Relaxed structures: Pb6OS5

In Pb6OS5, every S atom was replaced by Se or Te. Each began in the structure of Pb6OS5, and the atoms and the lattice relaxed within its symmetry.

Pb6OSe5 (C2/m), held on the lattice of Pb6OS5, relaxed in PBE (VASP):
{"group": "C2/m", "cell": {"a": 21.568, "b": 4.173, "c": 7.165, "beta": 109.25}, "sites": [["O", "2b", 0, 0.5, 0], ["Pb", "4i", 0.0705, 0, 0.9294], ["Pb", "4i", 0.0749, 0.5, 0.3663], ["Pb", "4i", 0.2455, 0, 0.7647], ["Se", "2c", 0, 0, 0.5], ["Se", "4i", 0.152, 0.5, 0.8186], ["Se", "4i", 0.1712, 0, 0.3359]]}
